Relaxed structures: CrSi2

In CrSi2, one Si atom in 18 was replaced by Li, Mn or Te. All runs used one cell of 27 atoms, in which the atoms and the lattice relaxed.

Li substituting for Si in CrSi2 (P6222), 1 in 18, spin-polarized, relaxed in r2SCAN:
27
Lattice="0 -7.5967 0 6.6061 3.7983 0.0175 -2.1851 3.7983 6.2546" pbc="T T T"
Li 0 -6.303 0
Si 2.134 -5.106 0.01
Cr 4.339 -3.842 0.015
Cr 0 -3.718 0
Si 2.208 -2.546 0.012
Si 0 -1.181 0
Si 5.536 4.426 2.037
Si 1.114 -3.162 2.099
Cr 3.31 -1.893 2.108
Si 5.531 -0.652 2.11
Si 1.096 -0.593 2.06
Si 3.337 0.608 2.093
Cr 5.52 1.878 2.092
Si 3.278 3.177 2.081
Cr 1.117 1.911 2.161
Cr 3.304 1.911 4.111
Si -1.115 -3.17 4.235
Cr 1.111 -1.893 4.165
Si -1.11 -0.652 4.162
Si 3.325 -0.593 4.212
Si 1.084 0.608 4.18
Cr -1.099 1.878 4.18
Si 1.143 3.177 4.191
Si 3.307 4.434 4.173
Si 2.287 2.49 6.262
Cr 0.082 3.755 6.257
Si 2.213 5.051 6.26

Li substituting for Si in CrSi2 (P6222), 1 in 18, spin-polarized, relaxed in PBEsol (doubtful):
27
Lattice="0 -7.5964 0 6.6045 3.7982 0.0136 -2.1883 3.7982 6.2343" pbc="T T T"
Li 0 -6.311 0
Si 2.121 -5.115 0.008
Cr 4.337 -3.839 0.009
Cr 0 -3.732 0
Si 2.204 -2.544 0.007
Si 0 -1.198 0
Cr 2.268 -0.041 0.005
Si 5.533 4.432 2.022
Si 1.109 -3.159 2.089
Cr 3.305 -1.892 2.095
Si 1.094 -0.595 2.052
Si 5.533 -0.642 2.098
Si 3.332 0.611 2.084
Cr 1.116 1.911 2.15
Cr 5.514 1.885 2.091
Si 3.283 3.173 2.069
Cr 3.3 1.911 4.098
Si -1.117 -3.164 4.226
Cr 1.111 -1.892 4.153
Si -1.116 -0.642 4.15
Si 3.323 -0.595 4.196
Si 1.084 0.611 4.164
Cr -1.098 1.885 4.156
Si 1.134 3.173 4.178
Si 3.307 4.437 4.159
Si 2.295 2.482 6.24
Si 2.212 5.052 6.24

Mn substituting for Si in CrSi2 (P6222), 1 in 18, spin-polarized, relaxed in r2SCAN:
27
Lattice="0 -7.5963 0 6.6069 3.7981 0.0085 -2.1939 3.7981 6.2913" pbc="T T T"
Mn 0 -6.322 0
Si 2.151 -5.094 0.008
Cr 0 -3.746 0
Si 2.199 -2.544 0.003
Si 0 -1.229 0
Cr 2.269 -0.033 0.005
Si 4.408 1.254 0.005
Si 1.113 -3.152 2.114
Cr 3.298 -1.89 2.107
Si 1.093 -0.603 2.072
Si 5.527 -0.646 2.1
Si 3.338 0.615 2.107
Cr 5.521 1.889 2.109
Si 3.285 3.173 2.087
Si 5.503 4.423 2.086
Cr 1.122 1.914 2.159
Cr 3.291 1.914 4.141
Si -1.09 -3.173 4.214
Cr 1.116 -1.89 4.193
Si -1.114 -0.646 4.2
Si 3.32 -0.603 4.227
Si 1.075 0.615 4.193
Cr -1.108 1.889 4.191
Si 1.128 3.173 4.213
Si 3.301 4.444 4.186
Cr 2.144 -0.033 6.295
Si 2.262 2.502 6.291

Mn substituting for Si in CrSi2 (P6222), 1 in 18, spin-polarized, relaxed in PBEsol (doubtful):
27
Lattice="0 -7.592 0 6.5908 3.796 0.0102 -2.1869 3.796 6.2831" pbc="T T T"
Mn 0 -6.303 0
Si 2.133 -5.101 0.006
Cr 0 -3.746 0
Si 2.194 -2.54 0.007
Si 0 -1.201 0
Cr 2.248 -0.029 0.013
Si 1.109 -3.153 2.113
Cr 3.293 -1.892 2.104
Si 1.094 -0.614 2.078
Si 5.512 -0.643 2.107
Si 3.327 0.612 2.102
Cr 5.504 1.886 2.109
Si 3.284 3.172 2.077
Si 5.497 4.426 2.067
Cr 1.117 1.908 2.156
Cr 3.287 1.908 4.137
Si -1.094 -3.166 4.227
Cr 1.111 -1.892 4.19
Si -1.108 -0.643 4.187
Si 3.31 -0.614 4.215
Si 1.077 0.612 4.191
Cr -1.1 1.886 4.185
Si 1.12 3.172 4.217
Si 3.295 4.439 4.181
Cr 2.156 -0.029 6.28
Si 2.271 2.491 6.287
Si 2.21 5.052 6.286

Te substituting for Si in CrSi2 (P6222), 1 in 18, spin-polarized, relaxed in r2SCAN:
27
Lattice="0 -7.6641 0 6.6299 3.8321 -0.0296 -2.2385 3.8321 6.4247" pbc="T T T"
Te 0 -6.417 0
Si 2.31 -5.068 0.011
Cr 4.37 -3.862 0.039
Cr 0 -3.823 0
Si 0 -1.411 0
Si 4.415 1.264 -0.012
Si 1.099 -3.18 2.133
Cr 3.302 -1.901 2.124
Si 5.484 -0.646 2.092
Si 3.288 0.655 2.106
Cr 5.548 1.918 2.104
Si 3.287 3.207 2.142
Si 1.106 -0.64 2.153
Cr 1.104 1.973 2.201
Si 5.453 4.44 2.249
Si -1.061 -3.225 4.146
Si 3.286 -0.64 4.242
Cr 3.287 1.973 4.194
Cr 1.09 -1.901 4.271
Si -1.092 -0.646 4.304
Si 1.104 0.655 4.289
Cr -1.156 1.918 4.291
Si 1.104 3.207 4.253
Si 3.293 4.484 4.262
Si -0.023 1.264 6.408
Si 2.081 2.596 6.384
Cr 0.022 3.802 6.357

Te substituting for Si in CrSi2 (P6222), 1 in 18, spin-polarized, relaxed in PBEsol:
27
Lattice="0 -7.6567 0 6.6322 3.8283 -0.0155 -2.2257 3.8283 6.4077" pbc="T T T"
Te 0 -6.4 0
Si 2.312 -5.047 0.007
Cr 0 -3.821 0
Cr 4.383 -3.841 0.009
Si 0 -1.41 0
Si 4.416 1.276 -0.001
Si 1.105 -3.182 2.122
Cr 3.312 -1.907 2.129
Si 5.504 -0.653 2.094
Si 1.106 -0.647 2.145
Si 3.308 0.646 2.129
Cr 5.541 1.937 2.117
Si 3.302 3.199 2.149
Cr 1.128 1.94 2.176
Si 5.457 4.437 2.256
Si -1.05 -3.22 4.136
Si 3.301 -0.647 4.247
Cr 3.278 1.94 4.216
Si 1.104 3.199 4.243
Cr 1.095 -1.907 4.263
Si -1.097 -0.653 4.299
Si 1.099 0.646 4.264
Cr -1.134 1.937 4.275
Si 3.301 4.475 4.27
Si -0.01 1.276 6.393
Si 2.095 2.61 6.385
Cr 0.024 3.815 6.383
